Relaxed structures: HgZnSeTe

One point defect at a time was put into HgZnSeTe: Hg vacancy (next to 3 Se and 1 Te); Zn-on-Hg antisite (next to 3 Se and 1 Te). The perfect cell has 32 atoms. Its lattice was held, and the atoms relaxed.

HgZnSeTe (R3m), relaxed in r2SCAN:
{"group": "R3m", "cell": {"a": 4.347, "c": 42.516}, "sites": [["Hg", "3a", 0, 0, 0.2475], ["Hg", "3a", 0, 0, 0.9991], ["Se", "3a", 0, 0, 0.31], ["Se", "3a", 0, 0, 0.5591], ["Te", "3a", 0, 0, 0.0654], ["Te", "3a", 0, 0, 0.8147], ["Zn", "3a", 0, 0, 0.5017], ["Zn", "3a", 0, 0, 0.7525]]}

HgZnSeTe (R3m), relaxed in PBEsol:
{"group": "R3m", "cell": {"a": 4.314, "c": 42.16}, "sites": [["Hg", "3a", 0, 0, 0.0011], ["Hg", "3a", 0, 0, 0.7526], ["Se", "3a", 0, 0, 0.4407], ["Se", "3a", 0, 0, 0.6899], ["Te", "3a", 0, 0, 0.1853], ["Te", "3a", 0, 0, 0.9346], ["Zn", "3a", 0, 0, 0.2476], ["Zn", "3a", 0, 0, 0.4983]]}

A neutral Hg vacancy (next to 3 Se and 1 Te) in HgZnSeTe (R3m), 32-atom cell, relaxed in r2SCAN:
{"group": "R3m", "cell": {"a": 8.694, "c": 42.516}, "sites": [["Hg", "3a", 0, 0, 0.25], ["Hg", "9b", 0.002, 0.501, 0.2514], ["Hg", "9b", 0.1783, 0.3566, 0.328], ["Se", "3a", 0, 0, 0.3118], ["Se", "3a", 0, 0, 0.5599], ["Se", "9b", 0.0006, 0.5003, 0.5598], ["Se", "9b", 0.1805, 0.3609, 0.6458], ["Te", "3a", 0, 0, 0.0607], ["Te", "3a", 0, 0, 0.8143], ["Te", "9b", 0.0004, 0.5002, 0.8141], ["Te", "9b", 0.001, 0.5005, 0.0641], ["Zn", "3a", 0, 0, 0.5023], ["Zn", "3a", 0, 0, 0.7514], ["Zn", "9b", 0.0104, 0.5052, 0.7511], ["Zn", "9b", 0.1668, 0.3335, 0.8359]]}

A neutral Hg vacancy (next to 3 Se and 1 Te) in HgZnSeTe (R3m), 32-atom cell, relaxed in PBEsol:
{"group": "R3m", "cell": {"a": 8.629, "c": 42.16}, "sites": [["Hg", "3a", 0, 0, 0.7501], ["Hg", "9b", 0.022, 0.511, 0.0049], ["Hg", "9b", 0.1678, 0.3357, 0.0819], ["Se", "3a", 0, 0, 0.44], ["Se", "3a", 0, 0, 0.6881], ["Se", "9b", 0.0287, 0.5143, 0.6872], ["Se", "9b", 0.1671, 0.3343, 0.7733], ["Te", "3a", 0, 0, 0.1857], ["Te", "3a", 0, 0, 0.9406], ["Te", "9b", 0.167, 0.334, 0.5194], ["Te", "9b", 0.1673, 0.3347, 0.2693], ["Zn", "3a", 0, 0, 0.2487], ["Zn", "3a", 0, 0, 0.4979], ["Zn", "9b", 0.0003, 0.5001, 0.4975], ["Zn", "9b", 0.1727, 0.3454, 0.5825]]}

A neutral Zn-on-Hg antisite (next to 3 Se and 1 Te) in HgZnSeTe (R3m), 32-atom cell, relaxed in r2SCAN:
{"group": "R3m", "cell": {"a": 8.694, "c": 42.516}, "sites": [["Hg", "3a", 0, 0, 0.2461], ["Hg", "9b", 0.0019, 0.501, 0.9992], ["Hg", "9b", 0.167, 0.334, 0.5824], ["Se", "3a", 0, 0, 0.3091], ["Se", "3a", 0, 0, 0.5601], ["Se", "9b", 0.002, 0.501, 0.5593], ["Se", "9b", 0.1753, 0.3505, 0.6453], ["Te", "3a", 0, 0, 0.0612], ["Te", "3a", 0, 0, 0.8146], ["Te", "9b", 0.0001, 0.5001, 0.0655], ["Te", "9b", 0.0009, 0.5004, 0.8143], ["Zn", "3a", 0, 0, 0.5019], ["Zn", "3a", 0, 0, 0.7523], ["Zn", "3a", 0, 0, 0.9969], ["Zn", "9b", 0.0001, 0.5001, 0.5017], ["Zn", "9b", 0.0054, 0.5027, 0.7517]]}

A neutral Zn-on-Hg antisite (next to 3 Se and 1 Te) in HgZnSeTe (R3m), 32-atom cell, relaxed in PBEsol:
{"group": "R3m", "cell": {"a": 8.629, "c": 42.16}, "sites": [["Hg", "3a", 0, 0, 0.7535], ["Hg", "9b", 0.001, 0.5005, 0.7511], ["Hg", "9b", 0.1671, 0.3342, 0.3344], ["Se", "3a", 0, 0, 0.4398], ["Se", "3a", 0, 0, 0.6906], ["Se", "9b", 0.0164, 0.5082, 0.6881], ["Se", "9b", 0.1674, 0.3348, 0.7739], ["Te", "3a", 0, 0, 0.1854], ["Te", "3a", 0, 0, 0.9388], ["Te", "9b", 0.1667, 0.3334, 0.2679], ["Te", "9b", 0.1671, 0.3341, 0.5191], ["Zn", "3a", 0, 0, 0.003], ["Zn", "3a", 0, 0, 0.2477], ["Zn", "3a", 0, 0, 0.4981], ["Zn", "9b", 0, 0.5, 0.4982], ["Zn", "9b", 0.1692, 0.3384, 0.5817]]}
